Tetragonal MgBeHg2Te4 from first principles

This crystal was derived from MgCdHg2S4 (I-42m) by replacing Cd by Be, then replacing S by Te.

Structure relaxed by r2SCAN in our DFT code. Relaxed separately: the hybrid HSE06 (VASP), PBEsol (our DFT code) and r2SCAN+SOC (our DFT code).

Computing times, on virtual CPUs of a shared AMD EPYC server
Method | k-points | One run
r2SCAN (our DFT code) | 6×6×6 | 1.9 min on 1 CPU
PBEsol (our DFT code) | 6×6×6 | 50 s on 1 CPU
r2SCAN+SOC (our DFT code) | 6×6×6 | 2.5 min on 2 CPUs
r2SCANh (our DFT code) | 3×3×3 | 85 s on 2 CPUs
HSE06 (VASP) | 3×3×3 | not given
One run is the wall time to compute the 8-atom cell from scratch, at fixed geometry with those k-points, plus any analysis of its bands, orbitals and charges, which differs between methods. Semilocal runs correct the energies, forces and stresses of r2SCANh (our DFT code) and HSE06 (VASP) for a coarse k-mesh, and a single run's time leaves them out.

The HSE06 k-mesh is coarse, which can put its gap about 0.05 eV off.

The crystal is tetragonal (I-42m). Its primitive cell in JSON:
{"lattice_angstrom": [[-3.1759, 3.1759, 6.2142], [3.1759, -3.1759, 6.2142], [3.1759, 3.1759, -6.2142]], "species": ["Mg", "Te", "Te", "Te", "Te", "Be", "Hg", "Hg"], "fractional": [[0.0, 0.0, 0.0], [0.8392, 0.3843, 0.0], [0.6157, 0.6157, 0.455], [0.3843, 0.8392, 0.0], [0.1608, 0.1608, 0.545], [0.5, 0.5, 0.0], [0.25, 0.75, 0.5], [0.75, 0.25, 0.5]]}

Mg has 4 Te at 2.81 Å; Be has 4 Te at 2.47 Å; Hg has 4 Te at 2.83 Å.

Property | r2SCAN | HSE06 | PBEsol | r2SCAN+SOC
Band gap (eV) | 1.01 | 1.41 | 0.65 | 0.79
Formation energy (eV/atom) | −0.455 | −0.494 | −0.345 | −0.466
Volume per atom (Å³) | 31.34 | 31.17 | 30.55 | 31.17
Bulk modulus (GPa) | n/a | n/a | 44 | n/a
Harmonic-mean electron mass (m_e) | 0.099 | 0.107 | 0.069 | 0.092
Harmonic-mean hole mass (m_e) | 0.20 | 0.22 | 0.15 | 0.16

In r2SCAN the gap is direct; the valence edge is mainly Te p; the conduction edge is mainly Hg s and Te s.

At 0 K, r2SCAN finds no imaginary vibration at the zone centre.